Relaxed structures: Nb2S5

The crystal structure of Nb2S5 at 7.5 GPa was changed from I4/mmm to P2/m, Pmmn or Pbam. The composition was held, and the atoms and the lattice relaxed at 7.5 GPa within each structure's symmetry.

Nb2S5 (P2/m), at 7.5 GPa, relaxed in PBEsol (Quantum ESPRESSO):
{"group": "P2/m", "cell": {"a": 4.736, "b": 4.689, "c": 7.105, "beta": 108.32}, "sites": [["Nb", "2m", 0.1733, 0, 0.8379], ["S", "1c", 0, 0, 0.5], ["S", "2m", 0.3613, 0, 0.2002], ["S", "2n", 0.0726, 0.5, 0.8752]]}

Nb2S5 (Pbam), at 7.5 GPa, relaxed in PBEsol (Quantum ESPRESSO):
{"group": "Pbam", "cell": {"a": 7.322, "b": 8.967, "c": 4.115}, "sites": [["Nb", "4h", 0.2205, 0.3776, 0.5], ["S", "2b", 0, 0, 0.5], ["S", "4g", 0.1724, 0.2637, 0], ["S", "4h", 0.1122, 0.6272, 0.5]]}
